Computed properties of K3Na2Cl5 (Immm)

The starting structure is that of KCl (Fm-3m), with 2/5 of the K replaced by Na in one ordered arrangement.

VASP relaxed the cell in PBEsol, with PBE PAW potentials (Na_pv, Cl, K_sv), a 450 eV cutoff, Gaussian smearing of 0.02 eV. A copy was also relaxed with the machine-learned potential PET-OMat-S+D3(BJ).

data_K3Na2Cl5
_symmetry_space_group_name_H-M 'Immm'
_symmetry_Int_Tables_number 71
_cell_length_a 4.18
_cell_length_b 6.074
_cell_length_c 21.331
_cell_angle_alpha 90
_cell_angle_beta 90
_cell_angle_gamma 90
loop_
_atom_site_label
_atom_site_fract_x
_atom_site_fract_y
_atom_site_fract_z
Na1 0 0 0.2028
Cl1 0 0.5 0
Cl2 0.5 0 0.1094
Cl3 0 0.5 0.2108
K1 0 0 0
K2 0 0 0.3932

K has 6 Cl at 3.04 to 3.13 Å; Na has 6 Cl at 2.79 to 3.04 Å.

Property | PBEsol | PET-OMat-S+D3(BJ)
Band gap (eV) | 4.93 | n/a
Formation energy (eV/atom) | −1.906 | −2.146
Volume per atom (Å³) | 27.08 | 27.14
Mean static permittivity | 8.6 | n/a
Bulk modulus (GPa) | 21 | 21
Harmonic-mean electron mass (m_e) | 0.422 | n/a
Harmonic-mean hole mass (m_e) | 1.82 | n/a
Mean electronic permittivity | 2.46 | n/a
Shear modulus (GPa) | 11 | 11
Highest TO phonon at Γ (cm⁻¹) | 203 | 208

In PBEsol the gap is direct; the valence edge is mainly Cl p; the conduction edge is mainly Cl s and Na s.

At 0 K, PBEsol finds no imaginary vibration at the zone centre.

Computing times, on virtual CPUs of a shared server
Method | k-points | One run
PBEsol (VASP) | 6×6×6 | 4.6 min on 1 CPU
PET-OMat-S+D3(BJ) | n/a | under 1 s on 1 CPU
One run is the wall time to compute the 10-atom cell from scratch, at fixed geometry with those k-points, plus any analysis of its bands, orbitals and charges, which differs between methods.